Orthorhombic Tm2FeGe3 from first principles

The starting structure is that of Tb2AlGe3 (Pnma), with Tb replaced by Tm, and Al replaced by Fe.

Method
VASP relaxed the atoms and the lattice in PBE, with PBE PAW potentials (Fe_pv, Ge_d, Tm_3), a 520 eV cutoff, Gaussian smearing of 0.1 eV and 4×6×2 k-points along the computed cell's own vectors. The spins are collinear and spin–orbit coupling is left out, so no moment has an orbital part. An atom's moment is the part within a sphere round it, so the atoms' moments needn't add up to the cell's. In a test, such moments on V to Ni lay typically 0.2 to 0.4 μB from measured ordered moments. In a test, a search of spin orders like the one below ended with antiparallel spins for three in four known antiferromagnets, and with parallel ones for seven in eight ferromagnets.

Computing times, on virtual CPUs of a shared server
Method | k-points | Work | Runs | Total CPU time
PBE (VASP) | 4×6×2 | 1 cell of 24 atoms, relaxed | 8 | 19 h
A total includes any relaxation, mostly from another method's geometry, and further runs for band edges, spin states, other properties or references, whose cells and meshes can differ.

The 4f electrons of Tm are frozen in the core, as in Tm³⁺, so no computed moment includes theirs. By Hund's rules the free ion has 7 μB, from spin and orbit together, and a crystal's field can lower that. The PBE formation energy is against the pure elements, each relaxed by the same method, and has no fitted corrections. In a test on known compounds, such values lay typically 0.05 eV per atom from measured enthalpies, and over 0.18 in one case of ten. It doesn't show whether the crystal is stable against other compounds.

Results
Property | Method and value
Net spin moment of the 24-atom cell, without the 4f electrons of Tm | PBE gives 0.00 μB
Formation energy | PBE gives −0.600 eV/atom
Volume | PBE gives 18.88 Å³ per atom

In PBE the state given has antiparallel spins that cancel, and no gap or one of under 0.1 eV. Its spins started with sizes of 3 μB on Fe. The crystal was first relaxed from a start with parallel spins, and two other patterns of signs were then tried at that geometry. The lower lay 20 meV per atom of Fe below the first state, so it was relaxed in its turn and is the one given. The first had parallel spins, with a net moment of 5.36 μB for this cell. An order that wasn't tried may lie lower. The relaxation kept the symmetry of the atoms and their starting spins. Any distortions of under 0.02 Å were then averaged out.

Structure
The crystal is orthorhombic (Pnma). Its 24-atom cell in POSCAR format:
Tm2FeGe3
1.0
6.1541 0 0
0 4.3114 0
0 0 17.0779
Fe Ge Tm
4 12 8
Direct
0.1233 0.75 0.0831
0.3767 0.25 0.5831
0.6233 0.75 0.4169
0.8767 0.25 0.9169
0.8387 0.75 0.9725
0.6627 0.25 0.6763
0.3373 0.75 0.3237
0.8373 0.75 0.1763
0.9258 0.75 0.3294
0.5742 0.25 0.8294
0.4258 0.75 0.1706
0.1627 0.25 0.8237
0.1613 0.25 0.0275
0.0742 0.25 0.6706
0.3387 0.75 0.5275
0.6613 0.25 0.4725
0.8687 0.75 0.7903
0.8482 0.75 0.5754
0.1518 0.25 0.4246
0.6313 0.25 0.2903
0.3482 0.75 0.9246
0.3687 0.75 0.7097
0.6518 0.25 0.0754
0.1313 0.25 0.2097

Spin moments in μB, without the 4f electrons of Tm, in the same order of atoms:
PBE: 1.32 −1.32 −1.32 1.32 −0.02 0.01 0.01 −0.01 0.00 0.00 0.00 −0.01 −0.02 0.00 0.02 0.02 −0.02 0.01 0.01 0.02 −0.01 0.02 −0.01 −0.02